V3MoCo4Si4 (P-43m)

V3MoCo4Si4 was built from VCoSi (F-43m; itself made from CoSi2 by substitution) by replacing 25% of the V by Mo in an ordered pattern.

Method
The geometry is from PBE (Quantum ESPRESSO, 40 Ry cutoff) under symmetry constraints. Values from the machine-learned potential PET-OMat-S follow a separate relaxation.

Computing times, on virtual CPUs of a shared server
Method | k-points | One run
PBE (Quantum ESPRESSO) | 6×6×6 | 95 s on 6 CPUs
PET-OMat-S | n/a | under 1 s on 1 CPU
One run is the wall time to compute the 12-atom cell from scratch, at fixed geometry with those k-points, plus any analysis of its bands, orbitals and charges, which differs between methods.

The density of states is a broadened average over interpolated bands, and can be 20% or more from the value at the Fermi level itself. The orbitals' densities at the program's own Fermi level add up to more than the PBE density of states. Two such values in three are over 10% too low, and some by half. The properties listed below are for a state with no moment on Co.

Properties
Method | Formation energy (eV/atom) | Volume per atom (Å³) | Bulk modulus (GPa) | Density of states within 0.4 eV of E_F (states/eV per atom)
PBE | −0.462 | 13.49 | n/a | 0.43
PET-OMat-S | −0.487 | 13.52 | 195 | n/a

It has no band gap in PBE.

Stability
At 0 K, PET-OMat-S finds no imaginary vibration at the zone centre. Its PBE energy of mixing from VCoSi and MoCoSi in the F-43m structure is −9 meV/atom.

Structure
The crystal is cubic (P-43m). Its primitive cell in extended XYZ format, in Å:
12
Lattice="0 -3.8542 -3.8542 -5.4507 0 0 0 3.8542 -3.8542" pbc="T T T"
Si -4.088 0 -5.781
Si -1.363 -1.927 -3.854
Si -4.088 0 -1.927
Si -1.363 1.927 -3.854
Mo -1.363 0 -1.927
V -4.088 1.927 -3.854
V -1.363 0 -5.781
V -4.088 -1.927 -3.854
Co -5.443 0 -7.698
Co -2.733 -1.917 -5.781
Co -5.443 0 -3.865
Co -2.733 1.917 -5.781